Computed properties of CsKLuInCl6 (R3)

This crystal was modelled from Cs2ScInCl6 (R-3) by replacing 50% of the Cs by K in an ordered pattern, then replacing Sc by Lu.

We optimised the atoms and lattice with plane-wave r2SCAN in our DFT code, keeping the symmetry. We then ran the hybrid HSE06 (our DFT code) on the result. For comparison we relaxed it with PBEsol (our DFT code) and the machine-learned potential PET-MAD-S 1.6.

Computing times, on virtual CPUs of a shared AMD EPYC server
Method | k-points | One run
r2SCAN (our DFT code) | 5×5×5 | 1.9 min on 1 CPU
PBEsol (our DFT code) | 5×5×5 | 62 s on 1 CPU
r2SCAN+D3(BJ) (our DFT code) | 5×5×5 | 85 s on 1 CPU
TASK (GPAW) | 5×5×5 | not given
PBE0 (VASP) | 3×3×3 | not given
HSE06 (our DFT code) | 3×3×3 | 70 s on 2 CPUs
PET-MAD-S 1.6 | n/a | under 1 s on 1 CPU
One run is the wall time to compute the 10-atom cell from scratch, at fixed geometry with those k-points, plus any analysis of its bands, orbitals and charges, which differs between methods.

The crystal is trigonal (R3). Its primitive cell in extended XYZ format, in Å:
10
Lattice="3.9953 2.3067 6.0487 -3.9953 2.3067 6.0487 0 -4.6134 6.0487" pbc="T T T"
Cl 2.563 0.804 7.617
Cl -2.695 -0.61 10.656
Cl -1.978 1.817 7.617
Cl 1.876 -2.029 10.656
Cl -0.585 -2.621 7.617
Cl 0.819 2.639 10.656
Lu 0 0 0.009
In 0 0 9.127
K 0 0 4.11
Cs 0 0 13.593

K has 6 Cl at 3.23 to 3.28 Å; Lu has 6 Cl at 2.58 to 2.60 Å; In has 6 Cl at 3.08 to 3.16 Å.

Property | r2SCAN | HSE06 | PBEsol | PET-MAD-S 1.6
Band gap (eV) | 3.82 | 4.39 | 3.37 | n/a
Formation energy (eV/atom) | −2.160 | n/a | −1.921 | −2.173
Volume per atom (Å³) | 33.45 | n/a | 32.41 | 33.44
Mean static permittivity | 10.7 | n/a | 11.3 | n/a
Bulk modulus (GPa) | n/a | n/a | 17 | 16
Harmonic-mean electron mass (m_e) | 0.964 | n/a | 0.894 | n/a
Mean electronic permittivity | 2.91 | n/a | 3.16 | n/a
Shear modulus (GPa) | n/a | n/a | 5 | 6
Debye temperature from elasticity (K) | n/a | n/a | 121 | 133

In r2SCAN the gap is nearly direct; the valence edge is mainly In s and Cl p.

At 0 K, r2SCAN finds no imaginary vibration at the zone centre.